Relaxed structures: In2AlTe4

Films of In2AlTe4 with (101) faces were cut to different thicknesses. Each has the bulk's composition, and bare surfaces. Indices refer to the conventional cell of the ordered crystal (I-42m). The in-plane lattice was held at the bulk's, and all atoms relaxed.

The (101) surface of In2AlTe4 (I-42m), 5.7 Å film, relaxed in PBEsol:
7
Lattice="6.9517 0.0002 0 -3.4647 6.0137 0 0 0 16.9289" pbc="T T F"
Te -0.699 5.625 6.435
Te 2.305 3.733 7.358
In -2.944 5.825 8.249
Al -0.034 4.114 8.464
In 3.411 1.477 8.68
Te -0.877 1.901 9.571
Te -1.007 5.448 10.494

The (101) surface of In2AlTe4 (I-42m), 5.7 Å film, relaxed in r2SCAN:
7
Lattice="7.2646 0.1965 0 -3.4508 5.9896 0 0 0 16.9289" pbc="T T F"
Te -1.047 5.532 6.473
Te 2.48 3.915 7.464
In 3.792 1.472 8.227
Al 0.077 4.172 8.464
In -2.903 5.593 8.702
Te -0.907 1.964 9.465
Te -0.536 5.826 10.456

The (101) surface of In2AlTe4 (I-42m), 11.3 Å film, relaxed in PBEsol:
14
Lattice="6.9517 0.0002 0 -3.4647 6.0137 0 0 0 22.6017" pbc="T T F"
Te -0.903 5.289 6.394
In 3.373 5.914 7.191
Te 2.188 3.274 7.649
Al -0.214 3.975 8.468
Te -0.852 1.603 9.502
In 3.311 1.935 9.841
Te -1.106 5.379 10.524
Te 2.897 3.681 12.078
In 0.196 4.146 12.761
Te 6.036 1.566 13.1
Al 3.664 2.204 14.134
Te -0.399 5.789 14.953
In 0.188 0.074 15.411
Te 2.873 3.459 16.208

The (101) surface of In2AlTe4 (I-42m), 11.3 Å film, relaxed in r2SCAN:
14
Lattice="7.2646 0.1965 0 -3.4508 5.9896 0 0 0 22.6017" pbc="T T F"
Te -1.305 4.926 6.372
In 3.312 5.924 7.127
Te 2.085 3.247 7.675
Al -0.363 3.849 8.476
Te 6.187 1.68 9.509
In 3.388 2.011 9.826
Te -0.979 5.409 10.542
Te 3.123 3.783 12.059
In 0.421 4.291 12.775
Te -0.696 1.703 13.092
Al 4.164 2.468 14.126
Te 0.006 6.038 14.927
In 0.526 0.329 15.475
Te 3.705 3.824 16.23

The (101) surface of In2AlTe4 (I-42m), 17.0 Å film, relaxed in PBEsol:
21
Lattice="6.9517 0.0002 0 -3.4647 6.0137 0 0 0 28.2746" pbc="T T F"
Te -1.054 5.443 6.548
In 3.038 5.903 6.962
Te 1.975 3.288 7.737
Al -0.458 3.91 8.494
Te 5.905 1.505 9.412
In 3.124 1.722 9.738
Te -1.336 5.231 10.622
Te 2.744 3.391 12.144
In 0.015 3.927 12.749
Te 5.958 1.26 13.19
Al 3.577 1.903 14.137
Te -0.525 5.534 15.085
In -3.339 6 15.526
Te 2.708 3.37 16.13
Te -0.324 1.809 17.653
In 3.961 2.204 18.536
Te -0.711 5.703 18.862
Al 0.378 0.387 19.78
Te 3.182 3.984 20.538
In 0.387 4.376 21.312
Te -0.649 1.671 21.727
